Relaxed structures: Ti5Sn4

One point defect at a time was put into Ti5Sn4: Ti vacancy (7-fold site); Sn vacancy (9-fold site). The perfect cell has 36 atoms. Its lattice was held, and the atoms relaxed.

Ti5Sn4 (P63/mcm), relaxed in r2SCAN:
{"group": "P6_3/mcm", "cell": {"a": 8.357, "c": 5.654}, "sites": [["Sn", "2b", 0, 0, 0], ["Sn", "6g", 0, 0.3878, 0.75], ["Ti", "4d", "1/3", "2/3", 0], ["Ti", "6g", 0, 0.2818, 0.25]]}

Ti5Sn4 (P63/mcm), relaxed in PBEsol:
{"group": "P6_3/mcm", "cell": {"a": 8.286, "c": 5.606}, "sites": [["Sn", "2b", 0, 0, 0], ["Sn", "6g", 0, 0.3865, 0.25], ["Ti", "4d", "1/3", "2/3", 0], ["Ti", "6g", 0, 0.2828, 0.75]]}

A neutral Ti vacancy (7-fold site) in Ti5Sn4 (P63/mcm), 36-atom cell, relaxed in r2SCAN:
{"group": "Amm2", "cell": {"a": 11.308, "b": 14.475, "c": 8.357}, "sites": [["Sn", "2a", 0, 0, 0.6068], ["Sn", "2b", 0.5, 0, 0.5932], ["Sn", "4c", 0.1254, 0, 0.9935], ["Sn", "4c", 0.2494, 0, 0.3856], ["Sn", "4c", 0.3777, 0, 0.0285], ["Sn", "4d", 0, 0.194, 0.1925], ["Sn", "4e", 0.5, 0.1902, 0.1988], ["Sn", "8f", 0.251, 0.1921, 0.8047], ["Ti", "2a", 0, 0, 0.2753], ["Ti", "4c", 0.2584, 0, 0.718], ["Ti", "4d", 0, 0.1409, 0.8563], ["Ti", "4e", 0.5, 0.1334, 0.8581], ["Ti", "8f", 0.1265, 0.1675, 0.4977], ["Ti", "8f", 0.244, 0.1425, 0.1379], ["Ti", "8f", 0.375, 0.171, 0.5044]]}

A neutral Ti vacancy (7-fold site) in Ti5Sn4 (P63/mcm), 36-atom cell, relaxed in PBEsol:
{"group": "Amm2", "cell": {"a": 11.212, "b": 14.352, "c": 8.286}, "sites": [["Sn", "2a", 0, 0, 0.4077], ["Sn", "2b", 0.5, 0, 0.3913], ["Sn", "4c", 0.1223, 0, 0.9724], ["Sn", "4c", 0.2491, 0, 0.6159], ["Sn", "4c", 0.3745, 0, 0.0059], ["Sn", "4d", 0, 0.1889, 0.8017], ["Sn", "4e", 0.5, 0.1934, 0.8081], ["Sn", "8f", 0.2491, 0.1914, 0.1943], ["Ti", "2b", 0.5, 0, 0.7232], ["Ti", "4c", 0.242, 0, 0.283], ["Ti", "4d", 0, 0.134, 0.1434], ["Ti", "4e", 0.5, 0.1414, 0.1435], ["Ti", "8f", 0.1253, 0.1713, 0.4954], ["Ti", "8f", 0.2559, 0.1432, 0.8613], ["Ti", "8f", 0.3734, 0.1673, 0.5023]]}

A neutral Sn vacancy (9-fold site) in Ti5Sn4 (P63/mcm), 36-atom cell, relaxed in r2SCAN:
{"group": "Amm2", "cell": {"a": 11.308, "b": 14.475, "c": 8.357}, "sites": [["Sn", "2a", 0, 0, 0.6121], ["Sn", "4c", 0.1254, 0, 0.9979], ["Sn", "4c", 0.2502, 0, 0.3908], ["Sn", "4c", 0.3784, 0, 0.0052], ["Sn", "4d", 0, 0.1933, 0.1931], ["Sn", "4e", 0.5, 0.19, 0.1912], ["Sn", "8f", 0.2504, 0.1931, 0.8042], ["Ti", "2a", 0, 0, 0.2819], ["Ti", "2b", 0.5, 0, 0.3218], ["Ti", "4c", 0.2524, 0, 0.7169], ["Ti", "4d", 0, 0.1409, 0.8576], ["Ti", "4e", 0.5, 0.1386, 0.8452], ["Ti", "8f", 0.1239, 0.1676, 0.4993], ["Ti", "8f", 0.2485, 0.1403, 0.1406], ["Ti", "8f", 0.3749, 0.1682, 0.4996]]}

A neutral Sn vacancy (9-fold site) in Ti5Sn4 (P63/mcm), 36-atom cell, relaxed in PBEsol:
{"group": "Amm2", "cell": {"a": 11.212, "b": 14.352, "c": 8.286}, "sites": [["Sn", "2b", 0.5, 0, 0.3867], ["Sn", "4c", 0.1214, 0, 0.9888], ["Sn", "4c", 0.2522, 0, 0.6104], ["Sn", "4c", 0.3741, 0, 0.0039], ["Sn", "4d", 0, 0.1893, 0.8112], ["Sn", "4e", 0.5, 0.1928, 0.8072], ["Sn", "8f", 0.2495, 0.1922, 0.1946], ["Ti", "2a", 0, 0, 0.6684], ["Ti", "2b", 0.5, 0, 0.7188], ["Ti", "4c", 0.2414, 0, 0.2839], ["Ti", "4d", 0, 0.1342, 0.1651], ["Ti", "4e", 0.5, 0.1415, 0.1425], ["Ti", "8f", 0.1254, 0.1678, 0.5002], ["Ti", "8f", 0.2525, 0.1412, 0.8582], ["Ti", "8f", 0.3759, 0.1679, 0.5005]]}
